Al5Ga3P6Sb2 (Cm)

This crystal was built from Ga4As3Sb (Pm; itself made from GaAs by substitution) by replacing 62.5% of the Ga by Al in an ordered pattern, then replacing As by P.

How was it computed?
We optimised the atoms and lattice with plane-wave r2SCAN in VASP, keeping the symmetry. We then ran the hybrid HSE06 (VASP) on the result.

Computing times, on virtual CPUs of a shared AMD EPYC server
Method | k-points | One run
r2SCAN (VASP) | 5×5×5 | 4.2 min on 12 CPUs
HLE17 (VASP) | 5×5×5 | 5 min on 6 CPUs
M08-HX (VASP) | 3×3×3 | 13 min on 16 CPUs
HSE06 (VASP) | 6×6×6 | 2.7 h on 16 CPUs
One run is the wall time to compute the 16-atom cell from scratch, at fixed geometry with those k-points, plus any analysis of its bands, orbitals and charges, which differs between methods. HSE06 (VASP) takes its exact exchange from every second k-point along each axis.

Spin-orbit coupling is left out of the properties listed below, though the crystal holds Sb. The formation energy's elemental references include orthorhombic P.

Where are the atoms?
The crystal is monoclinic (Cm). Its primitive cell in extended XYZ format, in Å:
16
Lattice="-6.5472 3.9716 0.0036 6.5472 3.9716 -0.0036 0.0038 -3.9716 -6.892" pbc="T T T"
Ga 0.05 0 -5.753
Ga 0.068 3.972 -5.742
Ga -3.208 3.972 -1.002
Al -3.193 1.987 -4.748
Al 3.354 1.985 -4.751
Al -0.213 1.987 -2.299
Al -0.213 5.956 -2.299
Al 3.371 3.972 -0.973
P -4.069 0 -5.722
P 2.466 0 -5.717
P -0.801 1.987 -4.647
P -0.801 -1.987 -4.647
P -0.819 0 -1.095
P -0.844 3.972 -1.105
Sb -4.132 1.974 -2.314
Sb 2.415 1.997 -2.318

What does the calculation predict?
Band gap (eV): r2SCAN gives 0.76, HSE06 gives 1.12
Formation energy (eV/atom): r2SCAN gives −0.484
Volume per atom (Å³): r2SCAN gives 22.40
Harmonic-mean electron mass (m_e): r2SCAN gives 0.206

In r2SCAN the gap is direct; the valence edge is mainly Sb p; the conduction edge is mainly Ga s and P s. M08-HX typically makes a semiconductor's gap 2.1 eV too wide. The hybrid M08-HX in the program VASP disagrees on the band gap, giving 3.21 eV. PBEsol in the program VASP disagrees on the band gap, giving 0.36 eV.

What is known of its stability?
At 0 K, the machine-learned potential PET-OMAD-S finds no imaginary vibration at the zone centre.